Relaxed structures: Y2GaTe

Films of Y2GaTe with (001) faces were cut to different thicknesses. Each has the bulk's composition, and bare surfaces. Indices refer to the conventional cell of the ordered crystal (Cmcm). The in-plane lattice was held at the bulk's, and all atoms relaxed.

Y2GaTe (Cmcm), relaxed in PBEsol:
{"group": "Cmcm", "cell": {"a": 4.309, "b": 23.015, "c": 4.11}, "sites": [["Ga", "4c", 0, 0.4627, 0.75], ["Te", "4c", 0, 0.195, 0.75], ["Y", "4c", 0, 0.0623, 0.75], ["Y", "4c", 0, 0.3331, 0.75]]}

The (001) surface of Y2GaTe (Cmcm), 4.1 Å film, relaxed in r2SCAN:
8
Lattice="11.8514 -0.0018 0 -0.8033 4.2907 0 0 0 15.0551" pbc="T T F"
Te 4.491 0.841 5.997
Y 1.285 0.241 6.405
Ga 10.387 1.945 6.82
Y 7.49 1.402 7.105
Y 3.558 2.887 7.95
Ga 0.661 2.344 8.235
Y 9.763 4.048 8.65
Te 6.558 3.448 9.058

The (001) surface of Y2GaTe (Cmcm), 4.1 Å film, relaxed in PBEsol:
8
Lattice="11.7072 -0.0002 0 -0.7929 4.2353 0 0 0 15.0551" pbc="T T F"
Te 4.431 0.829 5.991
Y 1.329 0.249 6.431
Ga 10.276 1.924 6.8
Y 7.337 1.373 7.101
Y 3.578 2.862 7.954
Ga 0.639 2.311 8.255
Y 9.585 3.986 8.624
Te 6.484 3.406 9.064

The (001) surface of Y2GaTe (Cmcm), 6.2 Å film, relaxed in r2SCAN:
12
Lattice="11.8514 -0.0018 0 -0.8033 4.2907 0 0 0 17.1101" pbc="T T F"
Te 4.391 0.822 6.298
Y 1.376 0.258 6.56
Y 7.539 1.411 6.645
Ga 10.644 1.993 6.645
Ga 0.617 2.336 8.555
Y 3.592 2.893 8.555
Te 6.601 3.456 8.555
Y 9.597 4.017 8.555
Y 7.539 1.411 10.465
Ga 10.644 1.993 10.466
Y 1.376 0.258 10.55
Te 4.391 0.822 10.812

The (001) surface of Y2GaTe (Cmcm), 6.2 Å film, relaxed in PBEsol:
12
Lattice="11.7072 -0.0002 0 -0.7929 4.2353 0 0 0 17.1101" pbc="T T F"
Te 4.362 0.817 6.312
Y 1.412 0.264 6.619
Y 7.419 1.389 6.663
Ga 10.486 1.963 6.665
Ga 0.597 2.304 8.555
Y 3.559 2.858 8.555
Te 6.505 3.41 8.555
Y 9.459 3.963 8.555
Y 7.419 1.389 10.447
Ga 10.486 1.963 10.445
Y 1.412 0.264 10.491
Te 4.362 0.817 10.799

The (001) surface of Y2GaTe (Cmcm), 8.2 Å film, relaxed in r2SCAN:
16
Lattice="11.8514 -0.0018 0 -0.8033 4.2907 0 0 0 19.1652" pbc="T T F"
Te 4.419 0.827 6.096
Y 1.327 0.248 6.501
Ga 10.509 1.967 6.604
Y 7.547 1.413 6.736
Y 3.54 2.883 8.28
Ga 0.51 2.316 8.417
Te 6.612 3.458 8.692
Y 9.602 4.018 8.709
Y 1.446 0.271 10.456
Te 4.437 0.831 10.473
Ga 10.538 1.973 10.748
Y 7.508 1.406 10.885
Y 3.502 2.876 12.429
Ga 0.539 2.322 12.561
Y 9.722 4.041 12.664
Te 6.629 3.462 13.069

The (001) surface of Y2GaTe (Cmcm), 8.2 Å film, relaxed in PBEsol:
16
Lattice="11.7072 -0.0002 0 -0.7929 4.2353 0 0 0 19.1652" pbc="T T F"
Te 4.358 0.816 6.122
Y 1.343 0.251 6.572
Ga 10.358 1.939 6.647
Y 7.384 1.382 6.782
Y 3.508 2.849 8.303
Ga 0.484 2.283 8.471
Te 6.511 3.411 8.723
Y 9.46 3.963 8.715
Te 4.404 0.824 10.442
Y 1.454 0.272 10.45
Ga 10.43 1.953 10.694
Y 7.406 1.387 10.862
Y 3.531 2.853 12.383
Ga 0.556 2.296 12.518
Y 9.571 3.984 12.594
Te 6.557 3.419 13.043

The (001) surface of Y2GaTe (Cmcm), 10.3 Å film, relaxed in r2SCAN:
20
Lattice="11.8514 -0.0018 0 -0.8033 4.2907 0 0 0 21.2202" pbc="T T F"
Te 4.356 0.815 6.194
Y 1.291 0.242 6.55
Y 7.629 1.428 6.628
Ga 10.556 1.976 6.692
Y 3.52 2.879 8.383
Ga 0.565 2.326 8.512
Te 6.594 3.455 8.51
Y 9.609 4.019 8.708
Y 1.48 0.277 10.61
Te 4.449 0.833 10.61
Y 7.59 1.421 10.61
Ga 10.74 2.011 10.61
Y 9.609 4.019 12.512
Ga 0.565 2.326 12.708
Te 6.594 3.455 12.711
Y 3.52 2.879 12.838
Ga 10.556 1.976 14.528
Y 7.629 1.428 14.592
Y 1.291 0.242 14.67
Te 4.356 0.815 15.026

The (001) surface of Y2GaTe (Cmcm), 10.3 Å film, relaxed in PBEsol:
20
Lattice="11.7072 -0.0002 0 -0.7929 4.2353 0 0 0 21.2202" pbc="T T F"
Te 4.34 0.812 6.253
Y 1.331 0.249 6.613
Y 7.479 1.4 6.676
Ga 10.414 1.95 6.729
Y 3.483 2.844 8.437
Ga 0.553 2.295 8.544
Te 6.501 3.409 8.557
Y 9.481 3.967 8.724
Y 1.477 0.276 10.61
Te 4.418 0.827 10.61
Y 7.493 1.403 10.61
Ga 10.587 1.982 10.61
Y 9.481 3.967 12.496
Ga 0.553 2.295 12.676
Te 6.501 3.409 12.663
Y 3.483 2.844 12.783
Y 7.479 1.4 14.545
Ga 10.414 1.95 14.491
Y 1.331 0.249 14.607
Te 4.34 0.812 14.967
